Relaxed structures: Pb2ZrTiO6

In Pb2ZrTiO6, one Zr atom in 4 was replaced by Hf or Ta. All runs used one cell of 40 atoms, in which the atoms and the lattice relaxed.

Hf substituting for Zr in Pb2ZrTiO6 (Pmm2), 1 in 4, relaxed in PBE:
{"group": "Fmm2", "cell": {"a": 15.95, "b": 16.121, "c": 8.912}, "sites": [["Hf", "4a", 0, 0, 0.1618], ["O", "4a", 0, 0, 0.3816], ["O", "4a", 0, 0, 0.8851], ["O", "8b", 0.25, 0.25, 0.3637], ["O", "8c", 0, 0.1248, 0.1151], ["O", "8c", 0, 0.1249, 0.6153], ["O", "8c", 0, 0.2497, 0.3835], ["O", "8d", 0.13, 0, 0.1177], ["O", "8d", 0.1305, 0, 0.618], ["O", "8d", 0.2496, 0, 0.3639], ["O", "16e", 0.1306, 0.25, 0.6172], ["O", "16e", 0.2499, 0.1249, 0.1208], ["Pb", "16e", 0.1284, 0.1242, 0.4447], ["Pb", "16e", 0.1296, 0.1256, 0.9452], ["Ti", "8b", 0.25, 0.25, 0.1678], ["Ti", "8d", 0.2497, 0, 0.1679], ["Zr", "4a", 0, 0, 0.666], ["Zr", "8c", 0, 0.2498, 0.1644]]}

Ta substituting for Zr in Pb2ZrTiO6 (Pmm2), 1 in 4, spin-polarized, relaxed in PBE:
{"group": "Fmm2", "cell": {"a": 16.056, "b": 16.157, "c": 8.685}, "sites": [["O", "4a", 0, 0, 0.1426], ["O", "4a", 0, 0, 0.6198], ["O", "8b", 0.25, 0.25, 0.12], ["O", "8c", 0, 0.1217, 0.3718], ["O", "8c", 0, 0.1242, 0.8629], ["O", "8c", 0, 0.2467, 0.1356], ["O", "8d", 0.1251, 0, 0.3733], ["O", "8d", 0.1296, 0, 0.8684], ["O", "8d", 0.2494, 0, 0.1192], ["O", "16e", 0.13, 0.2498, 0.3682], ["O", "16e", 0.2494, 0.1248, 0.3719], ["Pb", "16e", 0.1305, 0.1245, 0.6923], ["Pb", "16e", 0.1315, 0.1277, 0.1907], ["Ta", "4a", 0, 0, 0.4051], ["Ti", "8b", 0.25, 0.25, 0.416], ["Ti", "8d", 0.2491, 0, 0.416], ["Zr", "4a", 0, 0, 0.9172], ["Zr", "8c", 0, 0.2499, 0.4086]]}
